Relaxed structures: AlSbO4

The crystal structure of AlSbO4 at 1.5 GPa was changed from P3121 to I-4, P21 or C2221. The composition was held, and the atoms and the lattice relaxed at 1.5 GPa within each structure's symmetry.

AlSbO4 (I-4), at 1.5 GPa, relaxed in PBE (VASP):
{"group": "I-4", "cell": {"a": 5.287, "c": 7.862}, "sites": [["Al", "2a", 0, 0, 0], ["O", "8g", 0.149, 0.2398, 0.1193], ["Sb", "2c", 0, 0.5, 0.25]]}

AlSbO4 (P21), at 1.5 GPa, relaxed in PBE (VASP):
{"group": "P2_1", "cell": {"a": 5.276, "b": 8.635, "c": 5.279, "beta": 116.75}, "sites": [["Al", "2a", 0.2671, 0.9306, 0.7694], ["O", "2a", 0.0684, 0.4678, 0.2482], ["O", "2a", 0.3001, 0.7599, 0.6113], ["O", "2a", 0.3262, 0.0779, 0.5664], ["O", "2a", 0.4806, 0.43, 0.8726], ["Sb", "2a", 0.3871, 0.5571, 0.5527]]}

AlSbO4 (C2221), at 1.5 GPa, relaxed in PBE (VASP):
{"group": "C222_1", "cell": {"a": 7.209, "b": 7.249, "c": 7.515}, "sites": [["Al", "4a", 0.1662, 0, 0.5], ["O", "8c", 0.0297, 0.199, 0.535], ["O", "8c", 0.2066, 0.4839, 0.7993], ["Sb", "4b", 0, 0.3315, 0.75]]}
